Relaxed structures: Cd2SSe

In strained Cd2SSe, one S atom in 7 was replaced by As or Br. All runs used one cell of 28 atoms, in which the atoms and the lattice normal to the strained plane relaxed.

Cd2SSe (R3m), under +0.5% of biaxial strain in the (0001) plane ({111} on the underlying cubic axes), relaxed in PBEsol (VASP):
{"group": "R3m", "cell": {"a": 4.233, "c": 20.581}, "sites": [["Cd", "3a", 0, 0, 0.5033], ["Cd", "3a", 0, 0, 0.9962], ["S", "3a", 0, 0, 0.6261], ["Se", "3a", 0, 0, 0.1244]]}

Cd2SSe (R3m), under +0.5% of biaxial strain in the (0001) plane ({111} on the underlying cubic axes), relaxed in r2SCAN (VASP):
{"group": "R3m", "cell": {"a": 4.233, "c": 20.927}, "sites": [["Cd", "3a", 0, 0, 0.5038], ["Cd", "3a", 0, 0, 0.9969], ["S", "3a", 0, 0, 0.6254], ["Se", "3a", 0, 0, 0.1239]]}

As substituting for S in Cd2SSe (R3m), under +0.5% of biaxial strain in the (0001) plane ({111} on the underlying cubic axes), 1 in 7, relaxed in PBEsol (VASP):
{"group": "R3", "cell": {"a": 11.2, "c": 20.602}, "sites": [["As", "3a", 0, 0, 0.7696], ["Cd", "3a", 0, 0, 0.1402], ["Cd", "3a", 0, 0, 0.6431], ["Cd", "9b", 0.0483, 0.2381, 0.3142], ["Cd", "9b", 0.0486, 0.2411, 0.8042], ["Cd", "9b", 0.1388, 0.7099, 0.1388], ["Cd", "9b", 0.1446, 0.7134, 0.6464], ["S", "9b", 0.0425, 0.2337, 0.4364], ["S", "9b", 0.1439, 0.7118, 0.7688], ["Se", "3a", 0, 0, 0.2681], ["Se", "9b", 0.0475, 0.24, 0.9338], ["Se", "9b", 0.1403, 0.7137, 0.2672]]}

As substituting for S in Cd2SSe (R3m), under +0.5% of biaxial strain in the (0001) plane ({111} on the underlying cubic axes), 1 in 7, relaxed in r2SCAN (VASP):
{"group": "R3", "cell": {"a": 11.2, "c": 21.027}, "sites": [["As", "3a", 0, 0, 0.7684], ["Cd", "3a", 0, 0, 0.1409], ["Cd", "3a", 0, 0, 0.6455], ["Cd", "9b", 0.0482, 0.2402, 0.8065], ["Cd", "9b", 0.0505, 0.2392, 0.3147], ["Cd", "9b", 0.1391, 0.7111, 0.139], ["Cd", "9b", 0.1445, 0.7148, 0.6467], ["S", "9b", 0.044, 0.2348, 0.4353], ["S", "9b", 0.1446, 0.7131, 0.7678], ["Se", "3a", 0, 0, 0.2673], ["Se", "9b", 0.0488, 0.2412, 0.934], ["Se", "9b", 0.1408, 0.7134, 0.2654]]}

Br substituting for S in Cd2SSe (R3m), under +0.5% of biaxial strain in the (0001) plane ({111} on the underlying cubic axes), 1 in 7, relaxed in PBEsol (VASP):
{"group": "R3", "cell": {"a": 11.2, "c": 20.932}, "sites": [["Br", "3a", 0, 0, 0.768], ["Cd", "3a", 0, 0, 0.1391], ["Cd", "3a", 0, 0, 0.6327], ["Cd", "9b", 0.0434, 0.2345, 0.3141], ["Cd", "9b", 0.0535, 0.2661, 0.8105], ["Cd", "9b", 0.141, 0.7122, 0.14], ["Cd", "9b", 0.1429, 0.7163, 0.6466], ["S", "9b", 0.0455, 0.234, 0.435], ["S", "9b", 0.1419, 0.7109, 0.7675], ["Se", "3a", 0, 0, 0.2659], ["Se", "9b", 0.0484, 0.2372, 0.9345], ["Se", "9b", 0.1408, 0.718, 0.2666]]}

Br substituting for S in Cd2SSe (R3m), under +0.5% of biaxial strain in the (0001) plane ({111} on the underlying cubic axes), 1 in 7, relaxed in r2SCAN (VASP):
{"group": "R3", "cell": {"a": 11.2, "c": 21.317}, "sites": [["Br", "3a", 0, 0, 0.7667], ["Cd", "3a", 0, 0, 0.1398], ["Cd", "3a", 0, 0, 0.6321], ["Cd", "9b", 0.0433, 0.2342, 0.3148], ["Cd", "9b", 0.0535, 0.2661, 0.8116], ["Cd", "9b", 0.141, 0.7124, 0.1405], ["Cd", "9b", 0.1428, 0.7163, 0.6472], ["S", "9b", 0.0458, 0.2345, 0.4344], ["S", "9b", 0.142, 0.7114, 0.7669], ["Se", "3a", 0, 0, 0.2653], ["Se", "9b", 0.0483, 0.2372, 0.9341], ["Se", "9b", 0.1404, 0.7182, 0.2659]]}
